Crystal record: VTiNbS6 (Cm)

This crystal was derived from VMoNbS6 (Cm; itself made from MoS2 by substitution) by replacing Mo by Ti.

We optimised the atoms and lattice with plane-wave rev-vdW-DF2 in VASP, keeping the symmetry. We then ran r2SCAN+D3(BJ) (VASP) on the result.

Computing times, on virtual CPUs of a shared Intel Xeon server
Method | k-points | One run
rev-vdW-DF2 (VASP) | 9×5×9 | not given
r2SCAN+D3(BJ) (VASP) | 9×5×9 | not given
HSE06+D3(BJ) (VASP) | 5×3×5 | not given
PBEsol+DMFT (w2dynamics) | 10×6×10 | 17 min on 16 CPUs
One run is the wall time to compute the 9-atom cell from scratch, at fixed geometry with those k-points, plus any analysis of its bands, orbitals and charges, which differs between methods. DMFT's k-points and times are for primitive cells, which can have fewer atoms, and one run covers its bands and all the iterations of its loop.

The formation energy's elemental references include the S8 molecule. The density of states is a broadened average over interpolated bands, and can be 20% or more from the value at the Fermi level itself. The spins were started parallel, and another order may lie lower. A review of the runs doubts the spin moment per atom and density of states from LDA (SIESTA), as the smearing may have much effect on the result.

Formation energy (eV/atom): rev-vdW-DF2 gives −1.173
Spin moment per atom (μB): rev-vdW-DF2 gives 0.19, r2SCAN+D3(BJ) gives 0.23
Volume per atom (Å³): rev-vdW-DF2 gives 18.36
Density of states at E_F (states/eV per atom): rev-vdW-DF2 gives 0.56, r2SCAN+D3(BJ) gives 0.19

It has no band gap in rev-vdW-DF2, and the states at the Fermi level are mainly V d, Nb d and S p. Local-orbital LDA in the program SIESTA disagrees on the density of states at E_F, giving 0.87 states/eV per atom. Dynamical mean-field theory (PBEsol+DMFT in w2dynamics; U = 3 eV and J = 0.48 eV on Nb d; U = 3.7 eV and J = 0.57 eV on Ti d; U = 4.9 eV and J = 0.64 eV on V d; a static U of 3 eV on S p) describes the paramagnet at 600 K. Such results depend on U and J, and some true Mott insulators stay metals. The paramagnet is a metal whose quasiparticles are damped, so its mass enhancement is rough. It has a mass enhancement of 1.5 and unscreened d moments of up to 0.8 μB.

Monoclinic, Cm (No. 8), with a = 17.011 Å, b = 3.277 Å, c = 6.225 Å, β = 107.8°
S 2a (0.1941, 0, 0.740), 2a (0.2527, 0, 0.260), 2a (0.8637, 0, 0.746), 2a (0.9206, 0, 0.255), 2a (0.5225, 0, 0.746), 2a (0.5794, 0, 0.256)
V 2a (0.0001, 0, 0.001)
Nb 2a (0.6635, 0, 0.002)
Ti 2a (0.3375, 0, 0.001)